Relaxed structures: HfSe2

In strained HfSe2, one Hf atom in 9 was replaced by Sc, Zr or In. All runs used one cell of 27 atoms, in which the atoms and the lattice normal to the strained plane relaxed.

HfSe2 (P-3m1), under -1.5% of biaxial strain in the (0001) plane, relaxed in PBE+D3(BJ) (VASP):
{"group": "P-3m1", "cell": {"a": 3.66, "c": 6.113}, "sites": [["Hf", "1a", 0, 0, 0], ["Se", "2d", "1/3", "2/3", 0.737]]}

Sc substituting for Hf in HfSe2 (P-3m1), under -1.5% of biaxial strain in the (0001) plane, 1 in 9, relaxed in PBE+D3(BJ) (VASP):
{"group": "R-3m", "cell": {"a": 10.98, "c": 18.163}, "sites": [["Hf", "6c", 0, 0, 0.3326], ["Hf", "18f", 0, 0.3315, 0], ["Sc", "3a", 0, 0, 0], ["Se", "18h", 0.1089, 0.5545, 0.5782], ["Se", "18h", 0.1109, 0.2218, 0.5781], ["Se", "18h", 0.1109, 0.5555, 0.9117]]}

Zr substituting for Hf in HfSe2 (P-3m1), under -1.5% of biaxial strain in the (0001) plane, 1 in 9, relaxed in PBE+D3(BJ) (VASP):
{"group": "R-3m", "cell": {"a": 10.98, "c": 18.332}, "sites": [["Hf", "6c", 0, 0, 0.3334], ["Hf", "18f", 0, 0.3335, 0], ["Se", "18h", 0.1094, 0.5547, 0.5786], ["Se", "18h", 0.111, 0.2221, 0.2456], ["Se", "18h", 0.1111, 0.5555, 0.2456], ["Zr", "3a", 0, 0, 0]]}

In substituting for Hf in HfSe2 (P-3m1), under -1.5% of biaxial strain in the (0001) plane, 1 in 9, relaxed in PBE+D3(BJ) (VASP):
{"group": "R-3m", "cell": {"a": 10.98, "c": 18.404}, "sites": [["Hf", "6c", 0, 0, 0.3331], ["Hf", "18f", 0, 0.3319, 0], ["In", "3a", 0, 0, 0], ["Se", "18h", 0.1024, 0.5512, 0.577], ["Se", "18h", 0.111, 0.2221, 0.2461], ["Se", "18h", 0.1111, 0.2222, 0.5787]]}
